Relaxed structures: Mn2Co2N

In Mn2Co2N, every Co atom was replaced by Fe or Ni. Each began in the structure of Mn2Co2N, and the atoms and the lattice relaxed within its symmetry.

Mn2Fe2N (Cmmm), spin-polarized, relaxed in PBE (VASP):
{"group": "Cmmm", "cell": {"a": 5.842, "b": 6.442, "c": 2.839}, "sites": [["Fe", "4j", 0, 0.2875, 0.5], ["Mn", "4g", 0.237, 0, 0], ["N", "2d", 0, 0, 0.5]]}

Mn2Ni2N (Cmmm), spin-polarized, unstable to distortion according to a learned potential, relaxed in PBE (VASP):
{"group": "Cmmm", "cell": {"a": 6.085, "b": 6.377, "c": 2.76}, "sites": [["Mn", "4g", 0.2228, 0, 0], ["N", "2d", 0, 0, 0.5], ["Ni", "4j", 0, 0.3027, 0.5]]}
